Monoclinic ScIn2AlAs4 from first principles

This crystal was derived from ScIn2AlN4 (Pm; itself made from GaAlN2 by substitution) by replacing N by As.

How was it computed?
Structure relaxed by PBE in a DFT program. Also run on that structure: the hybrid HSE06+D3(BJ). Relaxed separately: r2SCAN+SOC.

Computing times, on virtual CPUs of a shared Intel Xeon (Granite Rapids) server
Method | k-points | One run
PBE | 4×7×4 | 1.9 min on 1 CPU
r2SCAN+SOC | 4×7×4 | 3.3 min on 8 CPUs
HSE06+D3(BJ) | 3×4×2 | 2.2 min on 4 CPUs
One run is the wall time to compute the 8-atom cell from scratch, at fixed geometry with those k-points, plus any analysis of its bands, orbitals and charges, which differs between methods.

Where are the atoms?
data_ScIn2AlAs4
_symmetry_space_group_name_H-M 'Pm'
_symmetry_Int_Tables_number 6
_cell_length_a 6.902
_cell_length_b 4.26
_cell_length_c 7.547
_cell_angle_alpha 90
_cell_angle_beta 90.22
_cell_angle_gamma 90
loop_
_atom_site_label
_atom_site_fract_x
_atom_site_fract_y
_atom_site_fract_z
As1 0.1071 0 0.6875
As2 0.6386 0 0.9976
As3 0.1048 0.5 0.1557
As4 0.6253 0.5 0.4943
Al1 0.0002 0 0.0009
Sc1 0.0087 0.5 0.5015
In1 0.4951 0 0.6694
In2 0.4929 0.5 0.1599

What is known of its stability?
At 0 K, PBE finds no imaginary vibration at the zone centre, though the machine-learned potential MACE-MPA-0+D3(BJ) finds it unstable, with imaginary vibration in a supercell of 32 atoms (down to 56i cm⁻¹).

What does the calculation predict?
Property | PBE | HSE06+D3(BJ) | r2SCAN+SOC
Band gap (eV) | 0.66 | 1.35 | 1.16
Formation energy (eV/atom) | −0.429 | n/a | −0.600
Volume per atom (Å³) | 27.74 | n/a | 26.97
Bulk modulus (GPa) | 53 | n/a | n/a
Harmonic-mean electron mass (m_e) | 0.085 | n/a | 0.121
Harmonic-mean hole mass (m_e) | 0.18 | n/a | 0.23

In PBE the gap is direct; the valence edge is mainly As p; the conduction edge is mainly In s and As s.